Crystal record: ScV2B6 (P6/mmm)

The starting structure is a calculated one from the Alexandria database (agm005607265).

r2SCAN: meta-GGA DFT (our DFT code), gave the structure
PBEsol: plane-wave DFT (our DFT code), relaxed for itself

Computing times, on virtual CPUs of a shared Intel Xeon server
Method | k-points | One run
r2SCAN (our DFT code) | 7×7×10 | 38 s on 1 CPU
PBEsol (our DFT code) | 7×7×10 | 28 s on 1 CPU
r2SCAN-L (VASP) | 7×7×10 | not given
LAK (VASP) | 7×7×10 | not given
HSE06 (our DFT code) | 7×7×10 | 58 s on 4 CPUs
RPA@r2SCAN (VASP) | n/a | not given
PBEsol+DMFT (w2dynamics) | 18×12×12 | not given
One run is the wall time to compute the 9-atom cell from scratch, at fixed geometry with those k-points, plus any analysis of its bands, orbitals and charges, which differs between methods. The RPA's time for a cell covers about twenty starts of its program, on the primitive cell and several k-meshes, which count as one run. DMFT's k-points and times are for primitive cells, which can have fewer atoms, and one run covers its bands and all the iterations of its loop.

The resistivity is only the part that phonons cause in a perfect, ordered crystal, by the Boltzmann equation with harmonic phonons and no thermal expansion. In tests, half of 74 compounds measured 1.1 to 2 times r2SCAN's value, or 1.2 to 2.1 times PBEsol's, in part from their defects. A quarter measured more, carbides often several times as much, and a few about a third less than was computed. The mean over directions is the inverse of the mean conductivity, and is near a polycrystal's value.

Method | Formation energy (eV/atom) | Volume per atom (Å³) | Resistivity from phonons at 300 K (mean over directions), in μΩ cm | Bulk modulus (GPa)
r2SCAN | −0.824 | 8.40 | 11.15 | n/a
PBEsol | −0.843 | 8.26 | 9.79 | 261

It has no band gap in r2SCAN, and the states at the Fermi level are mainly V d. It has none in HSE06 either. Dynamical mean-field theory (PBEsol+DMFT in w2dynamics; U = 4.9 eV and J = 0.64 eV on V d) describes the paramagnet at 600 K. Such results depend on U and J. The paramagnet is a Fermi liquid. It has a mass enhancement of 1.2 and no large unscreened d moment.

At 0 K, r2SCAN finds no imaginary vibration in a supercell of 144 atoms, though the machine-learned potential PET-OMat-S finds it unstable, with imaginary vibration in a supercell of 72 atoms (down to 229i cm⁻¹). The RPA's numerical error is about 5 meV per atom in a crystal with a clear gap and 15 in one without, or at times three times that, so it doesn't resolve smaller differences. In RPA@r2SCAN (VASP), at the r2SCAN geometry, this crystal's formation energy from the elements is −0.784 eV/atom.

data_ScV2B6
_symmetry_space_group_name_H-M 'P6/mmm'
_symmetry_Int_Tables_number 191
_cell_length_a 5.239
_cell_length_b 5.239
_cell_length_c 3.181
_cell_angle_alpha 90
_cell_angle_beta 90
_cell_angle_gamma 120
loop_
_atom_site_label
_atom_site_fract_x
_atom_site_fract_y
_atom_site_fract_z
B1 0 0.3379 0.5
Sc1 0 0 0
V1 0.3333 0.6667 0